Relaxed structures: H2Sb2HfO6

Hydrostatic pressure was applied to H2Sb2HfO6. The atoms and the lattice relaxed at each pressure.

H2Sb2HfO6 (P-3m1), unstable to distortion according to a learned potential, relaxed in PBE+D3(BJ) (VASP):
{"group": "P-3m1", "cell": {"a": 5.986, "c": 5.433}, "sites": [["H", "2d", "1/3", "2/3", 0.6418], ["Hf", "1a", 0, 0, 0], ["O", "6i", 0.1613, 0.3225, 0.2209], ["Sb", "2d", "1/3", "2/3", 0.3278]]}

H2Sb2HfO6 (P-3m1), at 1.5 GPa, relaxed in PBE+D3(BJ) (VASP):
{"group": "P-3m1", "cell": {"a": 5.964, "c": 5.026}, "sites": [["H", "2d", "1/3", "2/3", 0.6991], ["Hf", "1a", 0, 0, 0], ["O", "6i", 0.1628, 0.3256, 0.2338], ["Sb", "2d", "1/3", "2/3", 0.3607]]}

H2Sb2HfO6 (P-3m1), at 3 GPa, relaxed in PBE+D3(BJ) (VASP):
{"group": "P-3m1", "cell": {"a": 5.933, "c": 4.784}, "sites": [["H", "2d", "1/3", "2/3", 0.7435], ["Hf", "1a", 0, 0, 0], ["O", "6i", 0.1646, 0.3292, 0.2405], ["Sb", "2d", "1/3", "2/3", 0.3885]]}

H2Sb2HfO6 (P-3m1), at 6 GPa, relaxed in PBE+D3(BJ) (VASP):
{"group": "P-3m1", "cell": {"a": 5.826, "c": 4.449}, "sites": [["H", "2d", "1/3", "2/3", 0.834], ["Hf", "1a", 0, 0, 0], ["O", "6i", 0.1698, 0.3396, 0.2481], ["Sb", "2d", "1/3", "2/3", 0.4516]]}
